Relaxed structures: CaMgZn2Al

Films of CaMgZn2Al with (100) faces were cut to different thicknesses. Each has the bulk's composition, and bare surfaces. The in-plane lattice was held at the bulk's, and all atoms relaxed.

CaMgZn2Al (I-4m2), relaxed in r2SCAN:
{"group": "I-4m2", "cell": {"a": 4.259, "c": 11.348}, "sites": [["Al", "2d", 0, 0.5, 0.75], ["Ca", "2a", 0, 0, 0], ["Mg", "2c", 0, 0.5, 0.25], ["Zn", "4e", 0, 0, 0.392]]}

CaMgZn2Al (I-4m2), relaxed in PBEsol:
{"group": "I-4m2", "cell": {"a": 4.216, "c": 11.374}, "sites": [["Al", "2d", 0, 0.5, 0.75], ["Ca", "2a", 0, 0, 0], ["Mg", "2c", 0, 0.5, 0.25], ["Zn", "4e", 0, 0, 0.393]]}

The (100) surface of CaMgZn2Al (I-4m2), 6.3 Å film, relaxed in r2SCAN:
15
Lattice="4.2587 0 0 0 11.3468 0 0 0 17.2166" pbc="T T F"
Mg 0 2.804 6.488
Zn 2.129 10.095 6.538
Zn 2.129 1.172 6.694
Ca 2.129 5.721 6.708
Al 0 8.603 6.763
Ca 0 0.017 8.608
Al 2.129 2.942 8.608
Zn 0 4.422 8.608
Zn 0 6.826 8.608
Mg 2.129 8.431 8.608
Zn 2.129 1.172 10.523
Ca 2.129 5.721 10.509
Al 0 8.603 10.454
Mg 0 2.804 10.728
Zn 2.129 10.095 10.678

The (100) surface of CaMgZn2Al (I-4m2), 6.3 Å film, relaxed in PBEsol:
15
Lattice="4.216 0 0 0 11.374 0 0 0 17.2166" pbc="T T F"
Mg 0 2.819 6.491
Zn 2.108 10.103 6.459
Al 0 8.572 6.634
Zn 2.108 1.142 6.711
Ca 2.108 5.77 6.712
Al 2.108 2.955 8.608
Zn 0 4.48 8.608
Zn 0 6.893 8.608
Mg 2.108 8.509 8.608
Ca 0 11.342 8.608
Zn 2.108 1.142 10.506
Ca 2.108 5.77 10.504
Al 0 8.572 10.583
Mg 0 2.819 10.726
Zn 2.108 10.103 10.758

The (100) surface of CaMgZn2Al (I-4m2), 8.4 Å film, relaxed in r2SCAN:
20
Lattice="4.2587 0 0 0 11.3468 0 0 0 19.3249" pbc="T T F"
Mg 0 2.767 6.437
Zn 2.129 9.897 6.577
Zn 2.129 1.02 6.66
Ca 2.129 5.967 6.726
Al 0 8.504 6.811
Al 2.129 2.981 8.425
Zn 0 4.539 8.379
Ca 0 11.268 8.597
Zn 0 6.931 8.863
Mg 2.129 8.534 8.889
Mg 0 2.861 10.436
Zn 2.129 1.258 10.462
Ca 2.129 5.594 10.728
Al 0 8.654 10.9
Zn 2.129 10.212 10.946
Al 2.129 2.83 12.514
Ca 0 0.293 12.599
Zn 0 4.224 12.748
Zn 0 6.694 12.664
Mg 2.129 8.441 12.888

The (100) surface of CaMgZn2Al (I-4m2), 8.4 Å film, relaxed in PBEsol:
20
Lattice="4.216 0 0 0 11.374 0 0 0 19.3249" pbc="T T F"
Mg 0 2.794 6.44
Zn 2.108 9.955 6.605
Zn 2.108 1.036 6.7
Ca 2.108 5.96 6.756
Al 0 8.513 6.827
Zn 0 4.546 8.403
Al 2.108 2.99 8.454
Ca 0 11.294 8.606
Zn 0 6.927 8.862
Mg 2.108 8.543 8.879
Mg 0 2.856 10.446
Zn 2.108 1.24 10.463
Ca 2.108 5.607 10.719
Al 0 8.677 10.871
Zn 2.108 10.233 10.922
Al 2.108 2.826 12.498
Ca 0 0.273 12.569
Zn 0 6.723 12.625
Zn 0 4.268 12.72
Mg 2.108 8.481 12.885

The (100) surface of CaMgZn2Al (I-4m2), 10.5 Å film, relaxed in r2SCAN:
25
Lattice="4.2587 0 0 0 11.3468 0 0 0 21.4332" pbc="T T F"
Mg 0 2.784 6.482
Zn 2.129 9.96 6.507
Zn 2.129 1.068 6.692
Ca 2.129 5.832 6.713
Al 0 8.538 6.697
Zn 0 4.458 8.521
Al 2.129 2.92 8.605
Zn 0 6.882 8.678
Mg 2.129 8.506 8.728
Ca 0 11.344 8.659
Zn 2.129 1.276 10.717
Mg 0 2.879 10.717
Ca 2.129 5.642 10.717
Al 0 8.589 10.717
Zn 2.129 10.21 10.717
Mg 2.129 8.506 12.706
Al 2.129 2.92 12.828
Zn 0 6.882 12.755
Ca 0 11.344 12.775
Zn 0 4.458 12.912
Zn 2.129 1.068 14.741
Ca 2.129 5.832 14.721
Al 0 8.538 14.736
Zn 2.129 9.96 14.926
Mg 0 2.784 14.951

The (100) surface of CaMgZn2Al (I-4m2), 10.5 Å film, relaxed in PBEsol:
25
Lattice="4.216 0 0 0 11.374 0 0 0 21.4332" pbc="T T F"
Mg 0 2.809 6.48
Zn 2.108 10.004 6.513
Zn 2.108 1.077 6.716
Ca 2.108 5.838 6.74
Al 0 8.535 6.685
Zn 0 4.475 8.542
Al 2.108 2.917 8.626
Zn 0 6.899 8.694
Mg 2.108 8.532 8.726
Ca 0 11.365 8.667
Zn 2.108 1.261 10.717
Mg 0 2.879 10.717
Ca 2.108 5.66 10.717
Al 0 8.615 10.717
Zn 2.108 10.232 10.717
Zn 0 6.899 12.739
Mg 2.108 8.532 12.707
Al 2.108 2.917 12.807
Ca 0 11.365 12.767
Zn 0 4.475 12.891
Zn 2.108 1.077 14.717
Ca 2.108 5.838 14.693
Al 0 8.535 14.749
Zn 2.108 10.004 14.921
Mg 0 2.809 14.954

The (100) surface of CaMgZn2Al (I-4m2), 12.6 Å film, relaxed in r2SCAN:
30
Lattice="4.2587 0 0 0 11.3468 0 0 0 23.5415" pbc="T T F"
Mg 0 2.749 6.524
Zn 2.129 9.911 6.471
Zn 2.129 1.017 6.702
Ca 2.129 5.879 6.715
Al 0 8.51 6.686
Zn 0 4.507 8.51
Al 2.129 2.943 8.551
Zn 0 6.929 8.748
Ca 0 11.272 8.652
Mg 2.129 8.522 8.758
Zn 2.129 1.233 10.607
Mg 0 2.863 10.62
Ca 2.129 5.702 10.765
Al 0 8.579 10.839
Zn 2.129 10.158 10.81
Al 2.129 2.906 12.703
Zn 0 4.485 12.732
Ca 0 0.028 12.777
Zn 0 6.906 12.934
Mg 2.129 8.536 12.921
Zn 2.129 1.256 14.794
Mg 0 2.848 14.784
Ca 2.129 5.599 14.89
Al 0 8.616 14.991
Zn 2.129 10.181 15.031
Ca 0 0.206 16.827
Zn 0 6.69 16.839
Al 2.129 2.836 16.855
Mg 2.129 8.423 17.018
Zn 0 4.238 17.071

The (100) surface of CaMgZn2Al (I-4m2), 12.6 Å film, relaxed in PBEsol:
30
Lattice="4.216 0 0 0 11.374 0 0 0 23.5415" pbc="T T F"
Mg 0 2.789 6.507
Zn 2.108 9.972 6.515
Zn 2.108 1.037 6.732
Ca 2.108 5.879 6.746
Al 0 8.513 6.708
Zn 0 4.516 8.536
Al 2.108 2.936 8.578
Ca 0 11.307 8.667
Zn 0 6.927 8.764
Mg 2.108 8.541 8.775
Zn 2.108 1.223 10.622
Mg 0 2.866 10.638
Ca 2.108 5.709 10.771
Al 0 8.586 10.842
Zn 2.108 10.19 10.816
Al 2.108 2.899 12.7
Zn 0 4.503 12.725
Ca 0 0.022 12.77
Zn 0 6.91 12.92
Mg 2.108 8.553 12.903
Zn 2.108 1.24 14.778
Mg 0 2.854 14.767
Ca 2.108 5.62 14.875
Al 0 8.623 14.963
Zn 2.108 10.203 15.005
Ca 0 0.192 16.795
Al 2.108 2.826 16.833
Zn 0 6.724 16.81
Zn 0 4.285 17.027
Mg 2.108 8.476 17.035
